Relaxed structures: Cd3S2Se

The amount of Bi in Cd3S2Se was varied, by putting it in place of one Se atom (site 1 of 2) in cells of 36 and 24 atoms. In each cell the atoms and the lattice relaxed.

Cd3S2Se (Cm), relaxed in PBEsol (VASP):
{"group": "Cm", "cell": {"a": 15.452, "b": 4.188, "c": 9.959, "beta": 105.26}, "sites": [["Cd", "2a", 0.0583, 0, 0.6152], ["Cd", "2a", 0.1185, 0, 0.2273], ["Cd", "2a", 0.2221, 0.5, 0.9451], ["Cd", "2a", 0.2727, 0.5, 0.5626], ["Cd", "2a", 0.3864, 0, 0.2717], ["Cd", "2a", 0.4428, 0, 0.8774], ["S", "2a", 0.0718, 0.5, 0.7634], ["S", "2a", 0.1807, 0, 0.489], ["S", "2a", 0.2367, 0, 0.0925], ["S", "2a", 0.3468, 0.5, 0.8205], ["Se", "2a", 0.0163, 0.5, 0.1479], ["Se", "2a", 0.4009, 0.5, 0.4335]]}

Bi substituting for Se (site 1 of 2) in Cd3S2Se (Cm), 16.7% Bi, relaxed in PBEsol (VASP):
36
Lattice="-7.826 -6.171 -0.0003 7.826 -6.171 0.0003 -2.6386 0 9.7738" pbc="T T T"
Cd -3.622 -6.213 0.544
Cd 4.204 -4.072 0.544
Cd 4.182 -8.228 0.565
Cd 0.565 -10.325 1.203
Cd 0.565 -6.131 1.203
Cd 0.541 -2.057 1.392
S 1.898 -8.228 1.746
S -5.838 -6.167 1.815
S 1.988 -4.118 1.815
S -1.747 -10.293 2.281
S -1.747 -6.163 2.281
S -1.82 -2.057 2.346
Cd -1.903 -8.228 3.751
Cd 5.891 -6.161 3.794
Cd -1.935 -4.124 3.794
Cd 2.34 -8.228 4.233
Cd -5.36 -6.187 4.273
Cd 2.466 -4.098 4.273
S 3.652 -6.193 4.975
S -4.174 -4.092 4.974
S -4.089 -8.228 5.059
Se -7.713 -6.139 5.439
Se 0.113 -4.146 5.439
Se 0.034 -8.228 5.537
Cd 0.056 -2.057 7.012
Cd -0.206 -10.322 7.106
Cd -0.206 -6.134 7.106
Cd 3.706 -6.231 7.486
Cd -4.12 -4.054 7.486
Cd -3.751 -8.228 7.592
Se -2.517 -10.431 8.35
Se -2.517 -6.025 8.35
Bi -2.342 -2.057 8.402
S -5.974 -8.228 8.816
S 1.606 -6.156 8.868
S -6.22 -4.129 8.868

Bi substituting for Se (site 1 of 2) in Cd3S2Se (Cm), 25% Bi, spin-polarized, relaxed in PBEsol (VASP):
24
Lattice="-7.7973 2.029 -0.0114 0.0359 8.2512 -0.0214 2.6429 4.1621 -9.8592" pbc="T T T"
Cd -0.911 10.307 -9.352
Cd -0.993 6.166 -9.303
Cd -4.583 8.237 -8.663
Cd -4.557 12.371 -8.458
S -3.159 10.268 -8.099
S -3.195 6.21 -8.006
S 0.899 6.199 -7.574
S 0.868 10.326 -7.51
Cd 0.724 4.164 -6.055
Cd 0.734 8.243 -6.07
Cd -2.709 10.321 -5.644
Cd -2.734 6.194 -5.533
S -1.498 4.111 -4.833
S -1.481 8.272 -4.834
Se -5.036 10.366 -4.4
Se -5.082 6.158 -4.344
Cd -5.154 8.291 -2.824
Cd -5.362 4.124 -2.707
Cd -1.403 4.127 -2.304
Cd -1.268 8.334 -2.335
Se 0.132 2.115 -1.428
Bi 0.264 6.178 -1.352
S -3.402 8.218 -0.97
S -3.542 4.057 -0.947
